CsKV2N4 (F-43m)

This crystal was modelled from CsVN2 (Fd-3m) by replacing 50% of the Cs by K in an ordered pattern.

Structure relaxed by HSE06 in the program VASP. Also run on that structure: SCAN (GPAW). Relaxed separately: r2SCAN (VASP) and the machine-learned potential SevenNet-0.

Computing times, on virtual CPUs of a shared Intel Xeon server
Method | k-points | One run
HSE06 (VASP) | 3×3×3 | not given
r2SCAN (VASP) | 6×6×6 | not given
SCAN (GPAW) | 6×6×6 | 7.2 min on 2 CPUs
rMGGAC (VASP) | 6×6×6 | not given
DD-RSH-CAM (VASP) | 3×3×3 | not given
SevenNet-0 | n/a | under 1 s on 1 CPU
One run is the wall time to compute the 8-atom cell from scratch, at fixed geometry with those k-points, plus any analysis of its bands, orbitals and charges, which differs between methods. One run of DD-RSH-CAM (VASP) leaves out the run for its permittivity. Semilocal runs correct the energies, forces and stresses of HSE06 (VASP) for a coarse k-mesh, and a single run's time leaves them out.

The HSE06 k-mesh is coarse, which can put its gap about 0.05 eV off.

The crystal is cubic (F-43m). Its primitive cell in fractional coordinates:
a, b, c = 5.816, 5.816, 5.816 Å; α, β, γ = 120°, 120°, 90°
N 0.3747 0.1249 0.2498
N 0.8751 0.1249 0.2498
N 0.8751 0.1249 0.7502
N 0.8751 0.6253 0.7502
V 0 0 0
V 0.75 0.25 0.5
K 0.25 0.75 0.5
Cs 0.5 0.5 0

At 0 K, SevenNet-0 finds no imaginary vibration in a supercell of 64 atoms.

Band gap (eV): HSE06 gives 1.28, r2SCAN gives 0.78, SCAN gives 0.81
Formation energy (eV/atom): HSE06 gives −0.834, r2SCAN gives −0.972, SevenNet-0 gives −0.798
Volume per atom (Å³): HSE06 gives 17.39, r2SCAN gives 17.67, SevenNet-0 gives 18.14
Bulk modulus (GPa): SevenNet-0 gives 108
Harmonic-mean electron mass (m_e): HSE06 gives 0.278, r2SCAN gives 0.257, SCAN gives 0.256

In HSE06 the gap is nearly direct; the conduction edge is mainly V d. In VASP, PBEsol gives a formation energy of −0.854 eV/atom (while in GPAW it gives −0.781 eV/atom).